Relaxed structures: Ga6Al2P5Sb3

In Ga6Al2P5Sb3, every P atom was replaced by N or As. Each began in the structure of Ga6Al2P5Sb3, and the atoms and the lattice relaxed within its symmetry.

Ga6Al2N5Sb3 (R3m), unstable to distortion according to a learned potential, relaxed in PBEsol (VASP):
{"group": "R3m", "cell": {"a": 3.154, "c": 90.646}, "sites": [["Al", "3a", 0, 0, 0.1206], ["Al", "3a", 0, 0, 0.602], ["Ga", "3a", 0, 0, 0.2403], ["Ga", "3a", 0, 0, 0.3601], ["Ga", "3a", 0, 0, 0.5158], ["Ga", "3a", 0, 0, 0.7587], ["Ga", "3a", 0, 0, 0.8782], ["Ga", "3a", 0, 0, 0.9975], ["N", "3a", 0, 0, 0.0998], ["N", "3a", 0, 0, 0.2189], ["N", "3a", 0, 0, 0.338], ["N", "3a", 0, 0, 0.5809], ["N", "3a", 0, 0, 0.8568], ["Sb", "3a", 0, 0, 0.4859], ["Sb", "3a", 0, 0, 0.729], ["Sb", "3a", 0, 0, 0.9673]]}

Ga6Al2As5Sb3 (R3m), relaxed in PBEsol (VASP):
{"group": "R3m", "cell": {"a": 4.139, "c": 81.151}, "sites": [["Al", "3a", 0, 0, 0.378], ["Al", "3a", 0, 0, 0.8755], ["As", "3a", 0, 0, 0.1543], ["As", "3a", 0, 0, 0.4083], ["As", "3a", 0, 0, 0.6568], ["As", "3a", 0, 0, 0.7813], ["As", "3a", 0, 0, 0.9058], ["Ga", "3a", 0, 0, 0.124], ["Ga", "3a", 0, 0, 0.2486], ["Ga", "3a", 0, 0, 0.497], ["Ga", "3a", 0, 0, 0.6267], ["Ga", "3a", 0, 0, 0.7511], ["Ga", "3a", 0, 0, 0.9996], ["Sb", "3a", 0, 0, 0.0321], ["Sb", "3a", 0, 0, 0.2812], ["Sb", "3a", 0, 0, 0.5296]]}

Ga6Al2As5Sb3 (R3m), held on the lattice of Ga6Al2P5Sb3, relaxed in r2SCAN (VASP):
{"group": "R3m", "cell": {"a": 4.043, "c": 79.588}, "sites": [["Al", "3a", 0, 0, 0.3781], ["Al", "3a", 0, 0, 0.8756], ["As", "3a", 0, 0, 0.1543], ["As", "3a", 0, 0, 0.4083], ["As", "3a", 0, 0, 0.6568], ["As", "3a", 0, 0, 0.7813], ["As", "3a", 0, 0, 0.9058], ["Ga", "3a", 0, 0, 0.124], ["Ga", "3a", 0, 0, 0.2486], ["Ga", "3a", 0, 0, 0.497], ["Ga", "3a", 0, 0, 0.6267], ["Ga", "3a", 0, 0, 0.7511], ["Ga", "3a", 0, 0, 0.9996], ["Sb", "3a", 0, 0, 0.0321], ["Sb", "3a", 0, 0, 0.2811], ["Sb", "3a", 0, 0, 0.5295]]}

Ga6Al2As5Sb3 (R3m), held on the lattice of Ga6Al2P5Sb3, relaxed in PBEsol (VASP):
{"group": "R3m", "cell": {"a": 4.031, "c": 79.439}, "sites": [["Al", "3a", 0, 0, 0.3782], ["Al", "3a", 0, 0, 0.8756], ["As", "3a", 0, 0, 0.1543], ["As", "3a", 0, 0, 0.4085], ["As", "3a", 0, 0, 0.6568], ["As", "3a", 0, 0, 0.7814], ["As", "3a", 0, 0, 0.9059], ["Ga", "3a", 0, 0, 0.124], ["Ga", "3a", 0, 0, 0.2486], ["Ga", "3a", 0, 0, 0.497], ["Ga", "3a", 0, 0, 0.6267], ["Ga", "3a", 0, 0, 0.7511], ["Ga", "3a", 0, 0, 0.9995], ["Sb", "3a", 0, 0, 0.0319], ["Sb", "3a", 0, 0, 0.281], ["Sb", "3a", 0, 0, 0.5294]]}
